CaLa2Ru (C2/m)

The starting structure is a calculated one from the Alexandria database (agm005602555).

r2SCAN: meta-GGA DFT (our DFT code), gave the structure
HSE06: hybrid DFT (our DFT code), at the r2SCAN geometry
PBEsol: plane-wave DFT (our DFT code), relaxed for itself
PET-MAD-S 1.6: machine-learned potential, relaxed for itself

Computing times, on virtual CPUs of a shared AMD EPYC server
Method | k-points | One run
r2SCAN (our DFT code) | 10×10×4 | 1.8 min on 2 CPUs
r2SCAN (VASP) | 10×10×4 | not given
PBEsol (our DFT code) | 10×10×4 | 2.3 min on 1 CPU
r2SCAN+SOC (our DFT code) | 10×10×4 | 2.1 min on 4 CPUs
HSE06 (our DFT code) | 10×10×4 | 69 s on 16 CPUs
HSE12 (our DFT code) | 10×10×4 | 1.8 min on 16 CPUs
PET-MAD-S 1.6 | n/a | under 1 s on 1 CPU
One run is the wall time to compute the 8-atom cell from scratch, at fixed geometry with those k-points, plus any analysis of its bands, orbitals and charges, which differs between methods.

HSE06 tends to make a metal's bands too wide and its moments too large, so a GGA is often nearer to measurement. The density of states is a broadened average over interpolated bands, and can be 20% or more from the value at the Fermi level itself.

The crystal is monoclinic (C2/m). Its primitive cell in POSCAR format:
CaLa2Ru
1.0
6.4798 -1.9904 0.0093
6.4798 1.9904 0.0093
-0.0538 0 10.0102
Ca Ru La
2 2 4
Direct
0.1463 0.1463 0.4296
0.8537 0.8537 0.5704
0.2295 0.2295 0.7835
0.7705 0.7705 0.2165
0.1474 0.1474 0.0834
0.8526 0.8526 0.9166
0.4056 0.4056 0.2474
0.5944 0.5944 0.7526

Property | r2SCAN | HSE06 | PBEsol | PET-MAD-S 1.6
Formation energy (eV/atom) | −0.211 | n/a | −0.150 | −0.236
Volume per atom (Å³) | 32.28 | n/a | 30.19 | 31.52
Bulk modulus (GPa) | n/a | n/a | 30 | 27
Density of states at E_F (states/eV per atom) | 0.73 | 0.58 | 0.76 | n/a
Shear modulus (GPa) | n/a | n/a | 14 | 13
Debye temperature from elasticity (K) | n/a | n/a | 168 | 159
Highest phonon at Γ (cm⁻¹) | n/a | n/a | 181 | 179

It has no band gap in r2SCAN. It has none in HSE06 or HSE12 either.

At 0 K, PBEsol finds no imaginary vibration at the zone centre.